Crystal record: BaAgGa3 (I-4m2)

BaAgGa3 was modelled from BaMgGa3 (I-4m2) by replacing Mg by Ag.

Method
Structure relaxed by r2SCAN in our DFT code. Relaxed separately: the hybrid HSE06 (our DFT code), PBEsol (our DFT code) and the machine-learned potential PET-MAD-S 1.6.

Computing times, on virtual CPUs of a shared AMD EPYC server
Method | k-points | One run
r2SCAN (our DFT code) | 9×9×9 | 68 s on 1 CPU
PBEsol (our DFT code) | 9×9×9 | 46 s on 1 CPU
r2SCAN+rVV10 (our DFT code) | 9×9×9 | 34 s on 1 CPU
TM (VASP) | 9×9×9 | not given
HSE06 (our DFT code) | 7×7×7 | 60 s on 4 CPUs
PET-MAD-S 1.6 | n/a | under 1 s on 1 CPU
One run is the wall time to compute the 5-atom cell from scratch, at fixed geometry with those k-points, plus any analysis of its bands, orbitals and charges, which differs between methods.

HSE06 tends to make a metal's bands too wide and its moments too large, so a GGA is often nearer to measurement. The density of states is a broadened average over interpolated bands, and can be 20% or more from the value at the Fermi level itself.

Structure
The crystal is tetragonal (I-4m2). Its primitive cell in fractional coordinates:
a, b, c = 4.559, 4.559, 6.367 Å; α, β, γ = 110.98°, 110.98°, 90°
Ag 0.75 0.25 0.5
Ga 0.25 0.75 0.5
Ga 0.6211 0.6211 0.2421
Ga 0.3789 0.3789 0.7579
Ba 0 0 0

Stability
At 0 K, r2SCAN finds no imaginary vibration at the zone centre.

Properties
Formation energy (eV/atom): r2SCAN gives −0.420, HSE06 gives −0.396, PBEsol gives −0.411, PET-MAD-S 1.6 gives −0.449
Volume per atom (Å³): r2SCAN gives 22.82, HSE06 gives 23.14, PBEsol gives 22.05, PET-MAD-S 1.6 gives 22.69
Bulk modulus (GPa): HSE06 gives 51, PBEsol gives 57, PET-MAD-S 1.6 gives 50
Density of states at E_F (states/eV per atom): r2SCAN gives 0.41, HSE06 gives 0.37, PBEsol gives 0.45
Shear modulus (GPa): PBEsol gives 29, PET-MAD-S 1.6 gives 31
Debye temperature from elasticity (K): PBEsol gives 245, PET-MAD-S 1.6 gives 251
Highest phonon at Γ (cm⁻¹): r2SCAN gives 166, HSE06 gives 172, PBEsol gives 176, PET-MAD-S 1.6 gives 167

It has no band gap in r2SCAN, and the states at the Fermi level are mainly Ga p. It has none in HSE06 either. Local-orbital vdW-DF2 in the program SIESTA disagrees on the volume per atom, giving 27.17 Å³.